Computed properties of Bi8O8Te3Se (C2/m)

Bi8O8Te3Se was derived from Bi2O2Se (I4/mmm) by replacing 75% of the Se by Te in an ordered pattern.

We optimised the atoms and lattice with plane-wave PBEsol, keeping the symmetry. For comparison we relaxed it with the machine-learned potential SevenNet-l3i5 and r2SCAN+D4.

Computing times, on virtual CPUs of a shared Intel Xeon (Granite Rapids) server
Method | k-points | One run
PBEsol | 3×3×3 | 2.2 min on 1 CPU
r2SCAN+D4 | 3×3×3 | 87 s on 1 CPU
SevenNet-l3i5 | n/a | 1 s on 1 CPU
One run is the wall time to compute the 20-atom cell from scratch, at fixed geometry with those k-points, plus any analysis of its bands, orbitals and charges, which differs between methods.

Spin-orbit coupling is left out of the properties listed below, though the crystal holds Bi and Te.

data_Bi8O8Te3Se
_symmetry_space_group_name_H-M 'C2/m'
_symmetry_Int_Tables_number 12
_cell_length_a 11.17
_cell_length_b 11.17
_cell_length_c 6.838
_cell_angle_alpha 90
_cell_angle_beta 114.04
_cell_angle_gamma 90
loop_
_atom_site_label
_atom_site_fract_x
_atom_site_fract_y
_atom_site_fract_z
O1 0.2499 0.1249 0.4963
O2 0 0.376 0.5
O3 0 0.1257 0.5
Te1 0 0 0
Te2 0.25 0.25 0
Se1 0 0.5 0
Bi1 0.3268 0 0.2975
Bi2 0.0757 0.2521 0.3016
Bi3 0.1753 0 0.6938

Property | PBEsol | SevenNet-l3i5 | r2SCAN+D4
Band gap (eV) | 0.00 | n/a | 0.32
Formation energy (eV/atom) | −0.961 | −0.925 | −1.016
Volume per atom (Å³) | 19.48 | 20.40 | 19.69
Bulk modulus (GPa) | 82 | 68 | n/a
Harmonic-mean electron mass (m_e) | n/a | n/a | 0.155

It has no band gap in PBEsol.

At 0 K, PBEsol finds a vibration that is very soft or unstable. Its PBEsol energy of mixing from Bi2O2Se and Bi2O2Te in the I4/mmm structure is +6 meV/atom.